Computed properties of Sc2Ru4ZnGa (P4/mmm)

This crystal was derived from Sc2Rh4ZnGa (P4/mmm) by replacing Rh by Ru.

Structure relaxed by r2SCAN in our DFT code. Relaxed separately: PBEsol (our DFT code).

Computing times, on virtual CPUs of a shared AMD EPYC server
Method | k-points | One run
r2SCAN (our DFT code) | 9×9×6 | 54 s on 1 CPU
PBEsol (our DFT code) | 9×9×6 | 38 s on 1 CPU
MS0 (VASP) | 9×9×6 | not given
r2SCAN+rVV10 (VASP) | 9×9×6 | not given
HSE06 (our DFT code) | 7×7×5 | 60 s on 4 CPUs
One run is the wall time to compute the 8-atom cell from scratch, at fixed geometry with those k-points, plus any analysis of its bands, orbitals and charges, which differs between methods.

The resistivity is only the part that phonons cause in a perfect, ordered crystal, by the Boltzmann equation with harmonic phonons and no thermal expansion. In tests, half of 74 compounds measured 1.1 to 2 times r2SCAN's value, or 1.2 to 2.1 times PBEsol's, in part from their defects. A quarter measured more, carbides often several times as much, and a few about a third less than was computed. With a mean free path under about 3 nm a real metal's resistivity begins to saturate. That is left out, and may be why PBEsol puts titanium's and vanadium's about 25% high. Vanadium's is 60% high in r2SCAN, which makes its coupling too strong. The mean over directions is the inverse of the mean conductivity, and is near a polycrystal's value.

The crystal is tetragonal (P4/mmm). Its primitive cell in JSON:
{"lattice_angstrom": [[4.3698, 0.0, 0.0], [0.0, 4.3698, 0.0], [0.0, 0.0, 6.186]], "species": ["Sc", "Sc", "Zn", "Ga", "Ru", "Ru", "Ru", "Ru"], "fractional": [[0.0, 0.0, 0.0], [0.5, 0.5, 0.5], [0.0, 0.0, 0.5], [0.5, 0.5, 0.0], [0.0, 0.5, 0.2462], [0.0, 0.5, 0.7538], [0.5, 0.0, 0.2462], [0.5, 0.0, 0.7538]]}

Method | Formation energy (eV/atom) | Volume per atom (Å³) | Resistivity from phonons at 300 K (mean over directions), in μΩ cm | Bulk modulus (GPa)
r2SCAN | −0.328 | 14.77 | 43.4 | n/a
PBEsol | −0.278 | 14.50 | 41.5 | 181

It has no band gap in r2SCAN, and the states at the Fermi level are mainly Ru d. It has none in HSE06 either.

At 0 K, r2SCAN finds no imaginary vibration in a supercell of 144 atoms, though the machine-learned potential MACE-MPA-0 finds it unstable, with imaginary vibration at the zone centre (down to 45i cm⁻¹).